Tetragonal MoCrAl from first principles

The starting structure is that of Cr2Al (I4/mmm), with 1/2 of the Cr replaced by Mo in one ordered arrangement.

We optimised the atoms and lattice with plane-wave PBEsol in GPAW, keeping the symmetry. For comparison we relaxed it with the machine-learned potential SevenNet-l3i5.

Computing times, on virtual CPUs of a shared server
Method | k-points | One run
PBEsol (GPAW) | 12×12×12 | 1.8 min on 2 CPUs
SevenNet-l3i5 | n/a | under 1 s on 1 CPU
One run is the wall time to compute the 3-atom cell from scratch, at fixed geometry with those k-points, plus any analysis of its bands, orbitals and charges, which differs between methods.

The density of states is a broadened average over interpolated bands, and can be 20% or more from the value at the Fermi level itself. The properties listed below are for a state with no moment on Cr. The Fermi velocity is from interpolated bands, which at times puts it 10 to 20% too low.

The crystal is tetragonal (I4mm). Its primitive cell in extended XYZ format, in Å:
3
Lattice="0 -3.067 0 -3.067 0 0 1.5335 -1.5335 -4.3983" pbc="T T T"
Al -1.533 -1.533 -4.362
Cr 0 -3.067 -2.83
Mo -1.533 -1.533 -1.605

At 0 K, PBEsol finds no imaginary vibration at the zone centre.

Property | Method and value
Formation energy (eV/atom) | SevenNet-l3i5 gives −0.125
Volume per atom (Å³) | PBEsol gives 13.79, SevenNet-l3i5 gives 13.95
Bulk modulus (GPa) | PBEsol gives 197, SevenNet-l3i5 gives 171
Density of states at E_F (states/eV per atom) | PBEsol gives 0.89
Shear modulus (GPa) | PBEsol gives 95, SevenNet-l3i5 gives 58
Debye temperature from elasticity (K) | PBEsol gives 511, SevenNet-l3i5 gives 402
Highest phonon at Γ (cm⁻¹) | PBEsol gives 363, SevenNet-l3i5 gives 319
Mean Fermi velocity (10⁵ m/s) | PBEsol gives 2.8

It has no band gap in PBEsol, and the states at the Fermi level are mainly Cr d and Mo d.